Relaxed structures: BiTeF

A uniaxial stress strained BiTeF along [11-20]. Positive strain is tensile. Indices refer to the conventional cell of the ordered crystal (P3m1). The atoms and the rest of the lattice relaxed, so that the only stress is the imposed one.

BiTeF (P3m1), relaxed in HSE06+D3 (VASP):
{"group": "P3m1", "cell": {"a": 4.166, "c": 5.089}, "sites": [["Bi", "1b", "1/3", "2/3", 0.9718], ["F", "1a", 0, 0, 0.8182], ["Te", "1c", "2/3", "1/3", 0.3188]]}

BiTeF (P3m1), relaxed in LDA (VASP) (doubtful: it relaxed to a cell whose proportions differ from the given one's by over 8%):
{"group": "P3m1", "cell": {"a": 4.185, "c": 4.554}, "sites": [["Bi", "1b", "1/3", "2/3", 0.951], ["F", "1a", 0, 0, 0.816], ["Te", "1c", "2/3", "1/3", 0.3418]]}

BiTeF (P3m1), relaxed in r2SCAN+D3(BJ)-ATM+SOC (our DFT code):
{"group": "P3m1", "cell": {"a": 4.215, "c": 4.912}, "sites": [["Bi", "1b", "1/3", "2/3", 0.9674], ["F", "1a", 0, 0, 0.8141], ["Te", "1c", "2/3", "1/3", 0.3272]]}

BiTeF (P3m1), -0.8% uniaxial strain along [11-20], relaxed in HSE06+D3 (VASP):
{"group": "Cm", "cell": {"a": 7.219, "b": 4.132, "c": 5.236, "beta": 90.37}, "sites": [["Bi", "2a", 0.4999, 0.5, 0.0248], ["F", "2a", 0.3339, 0, 0.1805], ["Te", "2a", 0.1662, 0.5, 0.6859]]}

BiTeF (P3m1), -0.8% uniaxial strain along [11-20], relaxed in rVV10 (our DFT code) (doubtful: it relaxed to a cell whose proportions differ from the given one's by over 8%):
{"group": "Cm", "cell": {"a": 7.404, "b": 4.23, "c": 4.935, "beta": 90.39}, "sites": [["Bi", "2a", 0.0002, 0, 0.0328], ["F", "2a", 0.3335, 0, 0.1917], ["Te", "2a", 0.1663, 0.5, 0.6667]]}

BiTeF (P3m1), -0.8% uniaxial strain along [11-20], relaxed in r2SCAN+D3(BJ) (our DFT code):
{"group": "Cm", "cell": {"a": 7.295, "b": 4.168, "c": 4.903, "beta": 90.3}, "sites": [["Bi", "2a", 0.4998, 0.5, 0.035], ["F", "2a", 0.3336, 0, 0.1833], ["Te", "2a", 0.1666, 0.5, 0.6729]]}

BiTeF (P3m1), -0.8% uniaxial strain along [11-20], relaxed in LDA (VASP) (doubtful: it relaxed to a cell whose proportions differ from the given one's by over 8%):
{"group": "Cm", "cell": {"a": 7.269, "b": 4.151, "c": 4.577, "beta": 90.37}, "sites": [["Bi", "2a", 0.0004, 0, 0.0479], ["F", "2a", 0.3332, 0, 0.1852], ["Te", "2a", 0.1665, 0.5, 0.6581]]}

BiTeF (P3m1), -0.8% uniaxial strain along [11-20], relaxed in r2SCAN+D3(BJ)-ATM+SOC (our DFT code):
{"group": "Cm", "cell": {"a": 7.315, "b": 4.181, "c": 4.94, "beta": 90.34}, "sites": [["Bi", "2a", 0, 0, 0.0317], ["F", "2a", 0.3335, 0, 0.1867], ["Te", "2a", 0.1664, 0.5, 0.6728]]}

BiTeF (P3m1), +0.8% uniaxial strain along [11-20], relaxed in HSE06+D3 (VASP):
{"group": "Cm", "cell": {"a": 7.203, "b": 4.199, "c": 5.096, "beta": 90.42}, "sites": [["Bi", "2a", 0.5, 0.5, 0.028], ["F", "2a", 0.1673, 0.5, 0.1805], ["Te", "2a", 0.3328, 0, 0.6827]]}

BiTeF (P3m1), +0.8% uniaxial strain along [11-20], relaxed in rVV10 (our DFT code):
{"group": "Cm", "cell": {"a": 7.368, "b": 4.299, "c": 4.883, "beta": 90.4}, "sites": [["Bi", "2a", 0.0002, 0, 0.0344], ["F", "2a", 0.1669, 0.5, 0.1901], ["Te", "2a", 0.333, 0, 0.6666]]}

BiTeF (P3m1), +0.8% uniaxial strain along [11-20], relaxed in r2SCAN+D3(BJ) (our DFT code):
{"group": "Cm", "cell": {"a": 7.262, "b": 4.235, "c": 4.849, "beta": 90.34}, "sites": [["Bi", "2a", 0.5, 0.5, 0.0367], ["F", "2a", 0.1669, 0.5, 0.1818], ["Te", "2a", 0.3331, 0, 0.6727]]}

BiTeF (P3m1), +0.8% uniaxial strain along [11-20], relaxed in LDA (VASP) (doubtful: it relaxed to a cell whose proportions differ from the given one's by over 8%):
{"group": "Cm", "cell": {"a": 7.226, "b": 4.218, "c": 4.533, "beta": 90.4}, "sites": [["Bi", "2a", 0.0005, 0, 0.0499], ["F", "2a", 0.1665, 0.5, 0.1832], ["Te", "2a", 0.3331, 0, 0.6581]]}

BiTeF (P3m1), +0.8% uniaxial strain along [11-20], relaxed in r2SCAN+D3(BJ)-ATM+SOC (our DFT code):
{"group": "Cm", "cell": {"a": 7.282, "b": 4.248, "c": 4.887, "beta": 90.36}, "sites": [["Bi", "2a", 0.4998, 0.5, 0.0333], ["F", "2a", 0.1671, 0.5, 0.1852], ["Te", "2a", 0.3331, 0, 0.6727]]}

BiTeF (P3m1), +1.6% uniaxial strain along [11-20], relaxed in HSE06+D3 (VASP):
{"group": "Cm", "cell": {"a": 7.19, "b": 4.232, "c": 5.049, "beta": 90.87}, "sites": [["Bi", "2a", 0.0001, 0, 0.0293], ["F", "2a", 0.1678, 0.5, 0.1802], ["Te", "2a", 0.3321, 0, 0.6817]]}

BiTeF (P3m1), +1.6% uniaxial strain along [11-20], relaxed in rVV10 (our DFT code):
{"group": "Cm", "cell": {"a": 7.349, "b": 4.333, "c": 4.859, "beta": 90.81}, "sites": [["Bi", "2a", 0.0003, 0, 0.0352], ["F", "2a", 0.1672, 0.5, 0.1895], ["Te", "2a", 0.3325, 0, 0.6665]]}

BiTeF (P3m1), +1.6% uniaxial strain along [11-20], relaxed in r2SCAN+D3(BJ) (our DFT code):
{"group": "Cm", "cell": {"a": 7.245, "b": 4.269, "c": 4.823, "beta": 90.68}, "sites": [["Bi", "2a", 0.4999, 0.5, 0.0375], ["F", "2a", 0.1673, 0.5, 0.1811], ["Te", "2a", 0.3328, 0, 0.6726]]}

BiTeF (P3m1), +1.6% uniaxial strain along [11-20], relaxed in LDA (VASP) (doubtful: it relaxed to a cell whose proportions differ from the given one's by over 8%):
{"group": "Cm", "cell": {"a": 7.202, "b": 4.251, "c": 4.515, "beta": 90.79}, "sites": [["Bi", "2a", 0.0009, 0, 0.0506], ["F", "2a", 0.1663, 0.5, 0.1825], ["Te", "2a", 0.3328, 0, 0.6581]]}

BiTeF (P3m1), +1.6% uniaxial strain along [11-20], relaxed in r2SCAN+D3(BJ)-ATM+SOC (our DFT code):
{"group": "Cm", "cell": {"a": 7.268, "b": 4.282, "c": 4.859, "beta": 90.69}, "sites": [["Bi", "2a", 0.4999, 0.5, 0.0341], ["F", "2a", 0.1673, 0.5, 0.1844], ["Te", "2a", 0.3328, 0, 0.6727]]}

BiTeF (P3m1), +1.6% uniaxial strain along [11-20], other dimensions held, relaxed in HSE06+D3 (VASP):
{"group": "Cm", "cell": {"a": 7.215, "b": 4.232, "c": 5.119, "beta": 90.0}, "sites": [["Bi", "2a", 0.4991, 0.5, 0.9721], ["F", "2a", 0.1665, 0.5, 0.8221], ["Te", "2a", 0.3345, 0, 0.3146]]}

BiTeF (P3m1), +1.6% uniaxial strain along [11-20], other dimensions held, relaxed in rVV10 (our DFT code):
{"group": "Cm", "cell": {"a": 7.386, "b": 4.333, "c": 4.908, "beta": 90.0}, "sites": [["Bi", "2a", 0.4994, 0.5, 0.9659], ["F", "2a", 0.1662, 0.5, 0.8123], ["Te", "2a", 0.3344, 0, 0.3306]]}

BiTeF (P3m1), +1.6% uniaxial strain along [11-20], other dimensions held, relaxed in r2SCAN+D3(BJ) (our DFT code):
{"group": "Cm", "cell": {"a": 7.277, "b": 4.269, "c": 4.877, "beta": 90.0}, "sites": [["Bi", "2a", 0.4989, 0.5, 0.9639], ["F", "2a", 0.1667, 0.5, 0.8206], ["Te", "2a", 0.3344, 0, 0.3244]]}

BiTeF (P3m1), +1.6% uniaxial strain along [11-20], other dimensions held, relaxed in LDA (VASP) (doubtful: it relaxed to a cell whose proportions differ from the given one's by over 8%):
{"group": "Cm", "cell": {"a": 7.248, "b": 4.251, "c": 4.555, "beta": 90.0}, "sites": [["Bi", "2a", 0.4998, 0.5, 0.9509], ["F", "2a", 0.1658, 0.5, 0.8188], ["Te", "2a", 0.3344, 0, 0.3391]]}

BiTeF (P3m1), +1.6% uniaxial strain along [11-20], other dimensions held, relaxed in r2SCAN+D3(BJ)-ATM+SOC (our DFT code):
{"group": "Cm", "cell": {"a": 7.3, "b": 4.282, "c": 4.912, "beta": 90.0}, "sites": [["Bi", "2a", 0.4992, 0.5, 0.967], ["F", "2a", 0.1663, 0.5, 0.8175], ["Te", "2a", 0.3344, 0, 0.3243]]}
